Relaxed structures: Ga2AlAs3

Films of Ga2AlAs3 with (10-10) faces were cut to different thicknesses. Each has the bulk's composition, and bare surfaces. Indices refer to the conventional cell of the ordered crystal (P31m). On the hexagonal axes of the simpler crystal in which Al and Ga aren't told apart, (10-10) is of the type {11-20}. The in-plane lattice was held at the bulk's, and all atoms relaxed.

Ga2AlAs3 (P31m), relaxed in HSE06:
{"group": "P31m", "cell": {"a": 6.942, "c": 6.597}, "sites": [["Al", "2b", "1/3", "2/3", 0.501], ["As", "1a", 0, 0, 0.1255], ["As", "2b", "1/3", "2/3", 0.1266], ["As", "3c", 0, 0.6665, 0.6255], ["Ga", "1a", 0, 0, 0.5001], ["Ga", "3c", 0, 0.6666, 0.9996]]}

Ga2AlAs3 (P31m), relaxed in r2SCAN+rVV10:
{"group": "P31m", "cell": {"a": 6.901, "c": 6.57}, "sites": [["Al", "2b", "1/3", "2/3", 0.5008], ["As", "1a", 0, 0, 0.1259], ["As", "2b", "1/3", "2/3", 0.1264], ["As", "3c", 0, 0.667, 0.6259], ["Ga", "1a", 0, 0, 0.5], ["Ga", "3c", 0, 0.6668, 0.9993]]}

The (10-10) surface of Ga2AlAs3 (P31m), 6.0 Å film, relaxed in HSE06:
12
Lattice="6.9416 0 0 0 6.5972 0 0 0 16.995" pbc="T T F"
As 0.149 0.865 6.28
As 4.477 4.159 6.283
Al 6.585 3.15 6.882
Ga 4.984 6.444 6.867
Ga 1.059 0.156 8.497
As 3.462 0.919 8.497
Ga 3.572 3.44 8.497
As 1.165 4.222 8.497
Al 6.585 3.15 10.113
Ga 4.984 6.444 10.128
As 0.149 0.865 10.715
As 4.477 4.159 10.712

The (10-10) surface of Ga2AlAs3 (P31m), 6.0 Å film, relaxed in PBEsol:
12
Lattice="6.9168 0 0 0 6.5772 0 0 0 16.995" pbc="T T F"
As 0.155 0.853 6.277
As 4.45 4.149 6.279
Al 6.555 3.136 6.904
Ga 4.972 6.421 6.889
Ga 1.038 0.16 8.497
As 3.44 0.924 8.497
Ga 3.58 3.435 8.497
As 1.178 4.219 8.497
Al 6.555 3.136 10.091
Ga 4.972 6.421 10.106
As 0.155 0.853 10.718
As 4.45 4.149 10.716

The (10-10) surface of Ga2AlAs3 (P31m), 6.0 Å film, relaxed in r2SCAN:
12
Lattice="6.9247 0 0 0 6.5891 0 0 0 16.995" pbc="T T F"
As 0.145 0.86 6.287
As 4.468 4.159 6.29
Al 6.576 3.148 6.878
Ga 4.968 6.436 6.871
Ga 1.056 0.15 8.497
As 3.45 0.919 8.497
Ga 3.563 3.433 8.497
As 1.166 4.218 8.497
Al 6.576 3.148 10.117
Ga 4.968 6.436 10.124
As 0.145 0.86 10.708
As 4.468 4.159 10.705

The (10-10) surface of Ga2AlAs3 (P31m), 12.0 Å film, relaxed in HSE06:
24
Lattice="6.9416 0 0 0 6.5972 0 0 0 22.9874" pbc="T T F"
As 0.115 0.828 6.278
As 4.512 4.125 6.276
Ga 4.994 6.384 6.947
Al 6.566 3.085 6.966
Ga 1.115 0.068 8.401
Ga 3.513 3.363 8.397
As 3.453 0.876 8.49
As 1.174 4.178 8.489
Ga 4.621 0.051 10.518
As 0.004 0.884 10.464
Al 0.012 3.361 10.517
As 4.627 4.173 10.462
Ga 1.15 0.051 12.469
As 3.475 0.884 12.523
Al 3.483 3.361 12.47
As 1.157 4.173 12.526
As 6.924 0.876 14.497
As 4.645 4.178 14.498
Ga 4.586 0.068 14.587
Ga 0.043 3.363 14.591
Al 3.095 3.085 16.022
Ga 1.524 6.384 16.041
As 3.586 0.828 16.709
As 1.041 4.125 16.711

The (10-10) surface of Ga2AlAs3 (P31m), 12.0 Å film, relaxed in PBEsol:
24
Lattice="6.9168 0 0 0 6.5772 0 0 0 22.9874" pbc="T T F"
As 0.119 0.817 6.295
As 4.486 4.114 6.284
Al 6.529 3.067 7.007
Ga 4.983 6.357 6.982
Ga 1.104 0.068 8.417
Ga 3.51 3.354 8.404
As 3.435 0.878 8.5
As 1.183 4.171 8.5
Ga 4.602 0.053 10.517
As 0.002 0.881 10.47
Al 0.018 3.355 10.521
As 4.612 4.166 10.457
Ga 1.144 0.053 12.471
As 3.461 0.881 12.518
Al 3.476 3.355 12.467
As 1.154 4.166 12.53
As 6.894 0.878 14.488
As 4.641 4.171 14.487
Ga 4.563 0.068 14.57
Ga 0.052 3.354 14.583
Al 3.071 3.067 15.98
Ga 1.525 6.357 16.005
As 3.577 0.817 16.693
As 1.027 4.114 16.703

The (10-10) surface of Ga2AlAs3 (P31m), 12.0 Å film, relaxed in r2SCAN:
24
Lattice="6.9247 0 0 0 6.5891 0 0 0 22.9874" pbc="T T F"
As 0.113 0.824 6.296
As 4.5 4.126 6.293
Al 6.557 3.085 6.963
Ga 4.979 6.378 6.956
Ga 1.113 0.064 8.412
Ga 3.505 3.358 8.406
As 3.444 0.877 8.494
As 1.174 4.173 8.491
Ga 4.609 0.048 10.518
As 0.003 0.882 10.469
Al 0.013 3.355 10.517
As 4.616 4.169 10.465
Ga 1.146 0.048 12.47
As 3.466 0.882 12.518
Al 3.475 3.355 12.47
As 1.153 4.169 12.523
As 6.906 0.877 14.493
As 4.636 4.173 14.496
Ga 4.576 0.064 14.575
Ga 0.042 3.358 14.582
Al 3.094 3.085 16.025
Ga 1.516 6.378 16.031
As 3.575 0.824 16.691
As 1.038 4.126 16.695

The (10-10) surface of Ga2AlAs3 (P31m), 18.0 Å film, relaxed in HSE06:
36
Lattice="6.9416 0 0 0 6.5972 0 0 0 28.9798" pbc="T T F"
As 0.116 0.811 6.271
As 4.509 4.108 6.271
Ga 4.995 6.368 6.935
Al 6.566 3.068 6.952
Ga 1.112 0.054 8.398
Ga 3.514 3.348 8.394
As 3.453 0.861 8.477
As 1.173 4.162 8.474
Ga 4.625 0.033 10.498
As 0.007 0.867 10.466
Al 0.007 3.343 10.495
As 4.623 4.155 10.464
Ga 1.154 0.032 12.478
As 3.468 0.87 12.495
Al 3.477 3.339 12.478
As 1.163 4.161 12.493
Ga 4.633 0.026 14.49
As 0.002 0.86 14.49
Ga 6.94 3.329 14.49
As 4.628 4.157 14.49
Ga 1.154 0.032 16.502
As 3.468 0.87 16.485
Al 3.477 3.339 16.502
As 1.163 4.161 16.486
Ga 4.625 0.033 18.482
As 0.007 0.867 18.514
Al 0.007 3.343 18.485
As 4.623 4.155 18.516
As 3.453 0.861 20.503
As 1.173 4.162 20.506
Ga 1.112 0.054 20.582
Ga 3.514 3.348 20.585
Al 6.566 3.068 22.027
Ga 4.995 6.368 22.045
As 0.116 0.811 22.708
As 4.509 4.108 22.709

The (10-10) surface of Ga2AlAs3 (P31m), 18.0 Å film, relaxed in PBEsol:
36
Lattice="6.9168 0 0 0 6.5772 0 0 0 28.9798" pbc="T T F"
As 0.12 0.799 6.298
As 4.481 4.098 6.29
Al 6.528 3.051 7.003
Ga 4.984 6.34 6.983
Ga 1.101 0.054 8.425
Ga 3.511 3.339 8.414
As 3.434 0.862 8.499
As 1.182 4.155 8.494
Ga 4.607 0.034 10.509
As 0.005 0.863 10.483
Al 0.011 3.336 10.507
As 4.606 4.147 10.472
Ga 1.149 0.033 12.487
As 3.455 0.864 12.503
Al 3.467 3.33 12.483
As 1.158 4.153 12.506
Ga 4.619 0.025 14.49
As 0.002 0.86 14.49
Ga 6.915 3.318 14.49
As 4.617 4.147 14.49
Ga 1.149 0.033 16.493
As 3.455 0.864 16.477
Al 3.467 3.33 16.497
As 1.158 4.153 16.473
Ga 4.607 0.034 18.47
As 0.005 0.863 18.497
Al 0.011 3.336 18.473
As 4.606 4.147 18.507
As 3.434 0.862 20.48
As 1.182 4.155 20.486
Ga 1.101 0.054 20.555
Ga 3.511 3.339 20.565
Al 6.528 3.051 21.976
Ga 4.984 6.34 21.996
As 0.12 0.799 22.682
As 4.481 4.098 22.69

The (10-10) surface of Ga2AlAs3 (P31m), 18.0 Å film, relaxed in r2SCAN:
36
Lattice="6.9247 0 0 0 6.5891 0 0 0 28.9798" pbc="T T F"
As 0.114 0.807 6.296
As 4.497 4.11 6.293
Al 6.556 3.069 6.957
Ga 4.979 6.362 6.953
Ga 1.111 0.05 8.416
Ga 3.506 3.343 8.41
As 3.443 0.861 8.49
As 1.173 4.158 8.484
Ga 4.613 0.03 10.507
As 0.007 0.864 10.478
Al 0.007 3.337 10.504
As 4.611 4.151 10.473
Ga 1.15 0.03 12.485
As 3.459 0.867 12.5
Al 3.469 3.334 12.483
As 1.159 4.157 12.5
Ga 4.622 0.024 14.49
As 0.001 0.86 14.49
Ga 6.923 3.324 14.49
As 4.619 4.153 14.49
Ga 1.15 0.03 16.495
As 3.459 0.867 16.48
Al 3.469 3.334 16.497
As 1.159 4.157 16.48
Ga 4.613 0.03 18.473
As 0.007 0.864 18.502
Al 0.007 3.337 18.476
As 4.611 4.151 18.507
As 3.443 0.861 20.49
As 1.173 4.158 20.496
Ga 1.111 0.05 20.564
Ga 3.506 3.343 20.57
Al 6.556 3.069 22.023
Ga 4.979 6.362 22.027
As 0.114 0.807 22.683
As 4.497 4.11 22.686

The (10-10) surface of Ga2AlAs3 (P31m), 18.0 Å film, relaxed in r2SCAN+rVV10:
36
Lattice="6.9016 0 0 0 6.5697 0 0 0 28.9798" pbc="T T F"
As 0.121 0.799 6.314
As 4.474 4.096 6.309
Al 6.534 3.059 6.972
Ga 4.963 6.342 6.974
Ga 1.107 0.05 8.435
Ga 3.494 3.334 8.427
As 3.432 0.86 8.51
As 1.169 4.147 8.501
Ga 4.598 0.03 10.52
As 0.007 0.862 10.491
Al 0.007 3.328 10.516
As 4.594 4.14 10.484
Ga 1.146 0.03 12.492
As 3.448 0.865 12.507
Al 3.457 3.325 12.489
As 1.155 4.147 12.507
Ga 4.607 0.024 14.49
As 0.002 0.859 14.49
Ga 6.9 3.314 14.49
As 4.605 4.142 14.49
Ga 1.146 0.03 16.488
As 3.448 0.865 16.473
Al 3.457 3.325 16.491
As 1.155 4.147 16.472
Ga 4.598 0.03 18.46
As 0.007 0.862 18.489
Al 0.007 3.328 18.464
As 4.594 4.14 18.496
Ga 1.107 0.05 20.544
As 3.432 0.86 20.47
As 1.169 4.147 20.479
Ga 3.494 3.334 20.553
Al 6.534 3.059 22.007
Ga 4.963 6.342 22.006
As 0.121 0.799 22.666
As 4.474 4.096 22.67
